Relaxed structures: Sn4SSeTe2

Biaxial strain was applied to Sn4SSeTe2 in the (11-20) plane. Positive strain is tensile. The atoms and the rest of the lattice relaxed, so that the only stress is the imposed one.

Sn4SSeTe2 (R3m), relaxed in SOGGA (VASP):
{"group": "R3m", "cell": {"a": 4.272, "c": 41.447}, "sites": [["S", "3a", 0, 0, 0.6277], ["Se", "3a", 0, 0, 0.3705], ["Sn", "3a", 0, 0, 0.2585], ["Sn", "3a", 0, 0, 0.5009], ["Sn", "3a", 0, 0, 0.7432], ["Sn", "3a", 0, 0, 0.997], ["Te", "3a", 0, 0, 0.1222], ["Te", "3a", 0, 0, 0.8799]]}

Sn4SSeTe2 (R3m), relaxed in revPBE0 (our DFT code):
{"group": "R3m", "cell": {"a": 4.335, "c": 44.866}, "sites": [["S", "3a", 0, 0, 0.6324], ["Se", "3a", 0, 0, 0.3759], ["Sn", "3a", 0, 0, 0.2529], ["Sn", "3a", 0, 0, 0.4966], ["Sn", "3a", 0, 0, 0.7408], ["Sn", "3a", 0, 0, 0.994], ["Te", "3a", 0, 0, 0.1257], ["Te", "3a", 0, 0, 0.8818]]}

Sn4SSeTe2 (R3m), relaxed in optB88-vdW (CP2K):
{"group": "R3m", "cell": {"a": 4.417, "c": 44.515}, "sites": [["S", "3a", 0, 0, 0.6312], ["Se", "3a", 0, 0, 0.3743], ["Sn", "3a", 0, 0, 0.2545], ["Sn", "3a", 0, 0, 0.4977], ["Sn", "3a", 0, 0, 0.7412], ["Sn", "3a", 0, 0, 0.9948], ["Te", "3a", 0, 0, 0.1249], ["Te", "3a", 0, 0, 0.8815]]}

Sn4SSeTe2 (R3m), +1.2% biaxial strain in the (11-20) plane, relaxed in r2SCAN (our DFT code):
{"group": "Cm", "cell": {"a": 7.596, "b": 4.304, "c": 14.904, "beta": 99.78}, "sites": [["S", "2a", 0.1328, 0.5, 0.8961], ["Se", "2a", 0.3765, 0, 0.1253], ["Sn", "2a", 0.2428, 0.5, 0.2227], ["Sn", "2a", 0.2502, 0, 0.7613], ["Sn", "2a", 0.4958, 0, 0.4912], ["Sn", "2a", 0.4961, 0.5, 0.9831], ["Te", "2a", 0.1253, 0, 0.3753], ["Te", "2a", 0.3805, 0.5, 0.6451]]}

Sn4SSeTe2 (R3m), +1.2% biaxial strain in the (11-20) plane, relaxed in PBEsol (our DFT code):
{"group": "Cm", "cell": {"a": 7.529, "b": 4.264, "c": 14.323, "beta": 100.09}, "sites": [["S", "2a", 0.1308, 0.5, 0.8851], ["Se", "2a", 0.374, 0, 0.1142], ["Sn", "2a", 0.2432, 0.5, 0.2291], ["Sn", "2a", 0.2529, 0, 0.7724], ["Sn", "2a", 0.4959, 0.5, 0.9902], ["Sn", "2a", 0.4984, 0, 0.5007], ["Te", "2a", 0.1242, 0, 0.3683], ["Te", "2a", 0.3805, 0.5, 0.64]]}

Sn4SSeTe2 (R3m), +1.2% biaxial strain in the (11-20) plane, relaxed in revPBE0 (our DFT code):
{"group": "Cm", "cell": {"a": 7.6, "b": 4.307, "c": 15.339, "beta": 99.51}, "sites": [["S", "2a", 0.1332, 0.5, 0.8984], ["Se", "2a", 0.3775, 0, 0.1288], ["Sn", "2a", 0.2425, 0.5, 0.2216], ["Sn", "2a", 0.2493, 0, 0.7574], ["Sn", "2a", 0.4951, 0, 0.4886], ["Sn", "2a", 0.4959, 0.5, 0.9811], ["Te", "2a", 0.1259, 0, 0.378], ["Te", "2a", 0.3806, 0.5, 0.646]]}

Sn4SSeTe2 (R3m), +1.2% biaxial strain in the (11-20) plane, relaxed in optB88-vdW (CP2K):
{"group": "Cm", "cell": {"a": 7.741, "b": 4.385, "c": 15.242, "beta": 99.75}, "sites": [["S", "2a", 0.3676, 0, 0.1051], ["Se", "2a", 0.1238, 0.5, 0.8756], ["Sn", "2a", 0.004, 0.5, 0.5082], ["Sn", "2a", 0.0043, 0, 0.0167], ["Sn", "2a", 0.2492, 0.5, 0.2382], ["Sn", "2a", 0.2577, 0, 0.7774], ["Te", "2a", 0.119, 0, 0.3545], ["Te", "2a", 0.3744, 0.5, 0.6242]]}

Sn4SSeTe2 (R3m), +2.4% biaxial strain in the (11-20) plane, relaxed in r2SCAN (our DFT code) (doubtful: the cells may differ in a second way, such as a distortion that only some of them made, so their differences needn't come from the stated change):
{"group": "Cm", "cell": {"a": 7.686, "b": 4.274, "c": 15.08, "beta": 99.78}, "sites": [["S", "2a", 0.3814, 0, 0.1342], ["Se", "2a", 0.1331, 0.5, 0.8995], ["Sn", "2a", 0.2442, 0, 0.7544], ["Sn", "2a", 0.2482, 0.5, 0.218], ["Sn", "2a", 0.4945, 0, 0.4854], ["Sn", "2a", 0.4967, 0.5, 0.9957], ["Te", "2a", 0.1251, 0, 0.372], ["Te", "2a", 0.3768, 0.5, 0.6407]]}

Sn4SSeTe2 (R3m), +2.4% biaxial strain in the (11-20) plane, relaxed in PBEsol (our DFT code) (doubtful: the cells may differ in a second way, such as a distortion that only some of them made, so their differences needn't come from the stated change):
{"group": "Cm", "cell": {"a": 7.619, "b": 4.235, "c": 14.492, "beta": 100.09}, "sites": [["S", "2a", 0.1435, 0.5, 0.8836], ["Se", "2a", 0.3867, 0, 0.1142], ["Sn", "2a", 0.2365, 0.5, 0.2307], ["Sn", "2a", 0.2412, 0, 0.7722], ["Sn", "2a", 0.4801, 0.5, 0.9912], ["Sn", "2a", 0.4925, 0, 0.5015], ["Te", "2a", 0.1332, 0, 0.3681], ["Te", "2a", 0.3863, 0.5, 0.6385]]}

Sn4SSeTe2 (R3m), +2.4% biaxial strain in the (11-20) plane, relaxed in revPBE0 (our DFT code) (doubtful: the cells may differ in a second way, such as a distortion that only some of them made, so their differences needn't come from the stated change):
{"group": "Cm", "cell": {"a": 7.69, "b": 4.275, "c": 15.521, "beta": 99.51}, "sites": [["S", "2a", 0.1183, 0.5, 0.8625], ["Se", "2a", 0.3674, 0, 0.0993], ["Sn", "2a", 0.0035, 0, 0.0071], ["Sn", "2a", 0.006, 0.5, 0.5165], ["Sn", "2a", 0.2515, 0, 0.7828], ["Sn", "2a", 0.2561, 0.5, 0.2488], ["Te", "2a", 0.1227, 0, 0.3579], ["Te", "2a", 0.3745, 0.5, 0.625]]}

Sn4SSeTe2 (R3m), +2.4% biaxial strain in the (11-20) plane, relaxed in optB88-vdW (CP2K) (doubtful: the cells may differ in a second way, such as a distortion that only some of them made, so their differences needn't come from the stated change):
{"group": "Cm", "cell": {"a": 7.832, "b": 4.353, "c": 15.423, "beta": 99.75}, "sites": [["S", "2a", 0.3799, 0, 0.132], ["Se", "2a", 0.1321, 0.5, 0.8983], ["Sn", "2a", 0.2462, 0, 0.7559], ["Sn", "2a", 0.2469, 0.5, 0.2174], ["Sn", "2a", 0.495, 0, 0.4863], ["Sn", "2a", 0.4971, 0.5, 0.9956], ["Te", "2a", 0.1248, 0, 0.3726], ["Te", "2a", 0.378, 0.5, 0.6419]]}

Sn4SSeTe2 (R3m), +3.6% biaxial strain in the (11-20) plane, relaxed in r2SCAN (our DFT code) (doubtful: the cells may differ in a second way, such as a distortion that only some of them made, so their differences needn't come from the stated change):
{"group": "Cm", "cell": {"a": 7.776, "b": 4.247, "c": 15.257, "beta": 99.78}, "sites": [["S", "2a", 0.3816, 0, 0.1354], ["Se", "2a", 0.1349, 0.5, 0.9006], ["Sn", "2a", 0.2411, 0, 0.7531], ["Sn", "2a", 0.2538, 0.5, 0.2175], ["Sn", "2a", 0.4909, 0, 0.484], ["Sn", "2a", 0.4998, 0.5, 0.9948], ["Te", "2a", 0.1225, 0, 0.3729], ["Te", "2a", 0.3755, 0.5, 0.6417]]}

Sn4SSeTe2 (R3m), +3.6% biaxial strain in the (11-20) plane, relaxed in PBEsol (our DFT code) (doubtful: the cells may differ in a second way, such as a distortion that only some of them made, so their differences needn't come from the stated change):
{"group": "Cm", "cell": {"a": 7.708, "b": 4.206, "c": 14.662, "beta": 100.09}, "sites": [["S", "2a", 0.1472, 0.5, 0.8837], ["Se", "2a", 0.3915, 0, 0.1151], ["Sn", "2a", 0.2351, 0.5, 0.2311], ["Sn", "2a", 0.2363, 0, 0.7713], ["Sn", "2a", 0.4761, 0.5, 0.9911], ["Sn", "2a", 0.4899, 0, 0.5012], ["Te", "2a", 0.1364, 0, 0.3685], ["Te", "2a", 0.3874, 0.5, 0.638]]}

Sn4SSeTe2 (R3m), +3.6% biaxial strain in the (11-20) plane, relaxed in SOGGA (VASP) (doubtful: the cells may differ in a second way, such as a distortion that only some of them made, so their differences needn't come from the stated change):
{"group": "Cm", "cell": {"a": 7.666, "b": 4.173, "c": 14.541, "beta": 100.12}, "sites": [["S", "2a", 0.108, 0.5, 0.8799], ["Se", "2a", 0.3608, 0, 0.111], ["Sn", "2a", 0.0079, 0.5, 0.5039], ["Sn", "2a", 0.0173, 0, 0.9941], ["Sn", "2a", 0.2584, 0.5, 0.2331], ["Sn", "2a", 0.266, 0, 0.7751], ["Te", "2a", 0.1145, 0, 0.3662], ["Te", "2a", 0.367, 0.5, 0.6368]]}

Sn4SSeTe2 (R3m), +3.6% biaxial strain in the (11-20) plane, relaxed in revPBE0 (our DFT code) (doubtful: the cells may differ in a second way, such as a distortion that only some of them made, so their differences needn't come from the stated change):
{"group": "Cm", "cell": {"a": 7.78, "b": 4.247, "c": 15.703, "beta": 99.51}, "sites": [["S", "2a", 0.3835, 0, 0.1383], ["Se", "2a", 0.1344, 0.5, 0.9019], ["Sn", "2a", 0.2397, 0, 0.75], ["Sn", "2a", 0.2543, 0.5, 0.2166], ["Sn", "2a", 0.491, 0, 0.4822], ["Sn", "2a", 0.4983, 0.5, 0.9924], ["Te", "2a", 0.1237, 0, 0.3755], ["Te", "2a", 0.3751, 0.5, 0.6431]]}

Sn4SSeTe2 (R3m), +3.6% biaxial strain in the (11-20) plane, relaxed in optB88-vdW (CP2K) (doubtful: the cells may differ in a second way, such as a distortion that only some of them made, so their differences needn't come from the stated change):
{"group": "Cm", "cell": {"a": 7.924, "b": 4.322, "c": 15.604, "beta": 99.75}, "sites": [["S", "2a", 0.1185, 0.5, 0.8668], ["Se", "2a", 0.3667, 0, 0.1006], ["Sn", "2a", 0.0017, 0, 0.0054], ["Sn", "2a", 0.0067, 0.5, 0.5147], ["Sn", "2a", 0.247, 0, 0.783], ["Sn", "2a", 0.2584, 0.5, 0.2455], ["Te", "2a", 0.1245, 0, 0.3574], ["Te", "2a", 0.3764, 0.5, 0.6264]]}

Sn4SSeTe2 (R3m), +3.6% biaxial strain in the (11-20) plane, other dimensions held, relaxed in r2SCAN (our DFT code) (doubtful: the cells may differ in a second way, such as a distortion that only some of them made, so their differences needn't come from the stated change):
{"group": "Cm", "cell": {"a": 7.776, "b": 4.334, "c": 15.257, "beta": 99.78}, "sites": [["S", "2a", 0.1189, 0.5, 0.8636], ["Se", "2a", 0.3659, 0, 0.0989], ["Sn", "2a", 0.0008, 0, 0.0064], ["Sn", "2a", 0.007, 0.5, 0.5163], ["Sn", "2a", 0.2494, 0, 0.7835], ["Sn", "2a", 0.2574, 0.5, 0.2476], ["Te", "2a", 0.1241, 0, 0.3577], ["Te", "2a", 0.3766, 0.5, 0.6261]]}

Sn4SSeTe2 (R3m), +3.6% biaxial strain in the (11-20) plane, other dimensions held, relaxed in PBEsol (our DFT code) (doubtful: the cells may differ in a second way, such as a distortion that only some of them made, so their differences needn't come from the stated change):
{"group": "Cm", "cell": {"a": 7.708, "b": 4.295, "c": 14.662, "beta": 100.09}, "sites": [["S", "2a", 0.1492, 0.5, 0.8819], ["Se", "2a", 0.391, 0, 0.114], ["Sn", "2a", 0.2318, 0.5, 0.2322], ["Sn", "2a", 0.238, 0, 0.7722], ["Sn", "2a", 0.4738, 0.5, 0.9925], ["Sn", "2a", 0.49, 0, 0.5023], ["Te", "2a", 0.1367, 0, 0.3679], ["Te", "2a", 0.3894, 0.5, 0.637]]}

Sn4SSeTe2 (R3m), +3.6% biaxial strain in the (11-20) plane, other dimensions held, relaxed in revPBE0 (our DFT code) (doubtful: the cells may differ in a second way, such as a distortion that only some of them made, so their differences needn't come from the stated change):
{"group": "Cm", "cell": {"a": 7.78, "b": 4.336, "c": 15.703, "beta": 99.51}, "sites": [["S", "2a", 0.3824, 0, 0.1391], ["Se", "2a", 0.1335, 0.5, 0.9022], ["Sn", "2a", 0.2416, 0, 0.7496], ["Sn", "2a", 0.251, 0.5, 0.2158], ["Sn", "2a", 0.4934, 0, 0.482], ["Sn", "2a", 0.4974, 0.5, 0.9911], ["Te", "2a", 0.1251, 0, 0.3766], ["Te", "2a", 0.3757, 0.5, 0.6436]]}

Sn4SSeTe2 (R3m), +3.6% biaxial strain in the (11-20) plane, other dimensions held, relaxed in optB88-vdW (CP2K) (doubtful: the cells may differ in a second way, such as a distortion that only some of them made, so their differences needn't come from the stated change):
{"group": "Cm", "cell": {"a": 7.924, "b": 4.416, "c": 15.604, "beta": 99.75}, "sites": [["S", "2a", 0.3796, 0, 0.1339], ["Se", "2a", 0.1334, 0.5, 0.8999], ["Sn", "2a", 0.245, 0, 0.754], ["Sn", "2a", 0.2493, 0.5, 0.2162], ["Sn", "2a", 0.4933, 0, 0.4848], ["Sn", "2a", 0.4992, 0.5, 0.994], ["Te", "2a", 0.1231, 0, 0.3742], ["Te", "2a", 0.377, 0.5, 0.6431]]}
